Relaxed structures: AgCd

In AgCd, every Ag atom was replaced by Pd or Au. Each began in the structure of AgCd, and the atoms and the lattice relaxed within its symmetry.

AgCd (P-6m2), relaxed in PBE (VASP):
{"group": "P-6m2", "cell": {"a": 3.082, "c": 4.763}, "sites": [["Ag", "1a", 0, 0, 0], ["Cd", "1d", "1/3", "2/3", 0.5]]}

AgCd (P-6m2), relaxed in PBEsol (Quantum ESPRESSO):
{"group": "P-6m2", "cell": {"a": 2.991, "c": 4.654}, "sites": [["Ag", "1a", 0, 0, 0], ["Cd", "1d", "1/3", "2/3", 0.5]]}

AgCd (P-6m2), relaxed in r2SCAN (VASP):
{"group": "P-6m2", "cell": {"a": 3.045, "c": 4.716}, "sites": [["Ag", "1a", 0, 0, 0], ["Cd", "1d", "1/3", "2/3", 0.5]]}

AgCd (P-6m2), relaxed in revPBE (SIESTA):
{"group": "P-6m2", "cell": {"a": 3.098, "c": 4.84}, "sites": [["Ag", "1a", 0, 0, 0], ["Cd", "1d", "1/3", "2/3", 0.5]]}

PdCd (P-6m2), relaxed in PBE (VASP):
{"group": "P-6m2", "cell": {"a": 3.039, "c": 4.468}, "sites": [["Cd", "1d", "1/3", "2/3", 0.5], ["Pd", "1a", 0, 0, 0]]}

PdCd (P-6m2), relaxed in PBEsol (Quantum ESPRESSO):
{"group": "P-6m2", "cell": {"a": 2.949, "c": 4.418}, "sites": [["Cd", "1d", "1/3", "2/3", 0.5], ["Pd", "1a", 0, 0, 0]]}

PdCd (P-6m2), relaxed in r2SCAN (VASP):
{"group": "P-6m2", "cell": {"a": 3.011, "c": 4.424}, "sites": [["Cd", "1d", "1/3", "2/3", 0.5], ["Pd", "1a", 0, 0, 0]]}

PdCd (P-6m2), relaxed in revPBE (SIESTA):
{"group": "P-6m2", "cell": {"a": 3.081, "c": 4.471}, "sites": [["Cd", "1d", "1/3", "2/3", 0.5], ["Pd", "1a", 0, 0, 0]]}

AuCd (P-6m2), relaxed in PBE (VASP):
{"group": "P-6m2", "cell": {"a": 3.145, "c": 4.593}, "sites": [["Au", "1a", 0, 0, 0], ["Cd", "1d", "1/3", "2/3", 0.5]]}

AuCd (P-6m2), relaxed in PBEsol (Quantum ESPRESSO):
{"group": "P-6m2", "cell": {"a": 3.023, "c": 4.583}, "sites": [["Au", "1a", 0, 0, 0], ["Cd", "1d", "1/3", "2/3", 0.5]]}

AuCd (P-6m2), relaxed in r2SCAN (VASP):
{"group": "P-6m2", "cell": {"a": 3.126, "c": 4.528}, "sites": [["Au", "1a", 0, 0, 0], ["Cd", "1d", "1/3", "2/3", 0.5]]}

AuCd (P-6m2), relaxed in revPBE (SIESTA):
{"group": "P-6m2", "cell": {"a": 3.138, "c": 4.695}, "sites": [["Au", "1a", 0, 0, 0], ["Cd", "1d", "1/3", "2/3", 0.5]]}

PdCd (P-6m2), held on the lattice of AgCd, relaxed in PBE (VASP):
{"group": "P-6m2", "cell": {"a": 3.082, "c": 4.763}, "sites": [["Cd", "1d", "1/3", "2/3", 0.5], ["Pd", "1a", 0, 0, 0]]}

PdCd (P-6m2), held on the lattice of AgCd, relaxed in PBEsol (Quantum ESPRESSO):
{"group": "P-6m2", "cell": {"a": 2.991, "c": 4.654}, "sites": [["Cd", "1d", "1/3", "2/3", 0.5], ["Pd", "1a", 0, 0, 0]]}

PdCd (P-6m2), held on the lattice of AgCd, relaxed in r2SCAN (VASP):
{"group": "P-6m2", "cell": {"a": 3.045, "c": 4.716}, "sites": [["Cd", "1d", "1/3", "2/3", 0.5], ["Pd", "1a", 0, 0, 0]]}

PdCd (P-6m2), held on the lattice of AgCd, relaxed in revPBE (SIESTA):
{"group": "P-6m2", "cell": {"a": 3.098, "c": 4.84}, "sites": [["Cd", "1d", "1/3", "2/3", 0.5], ["Pd", "1a", 0, 0, 0]]}
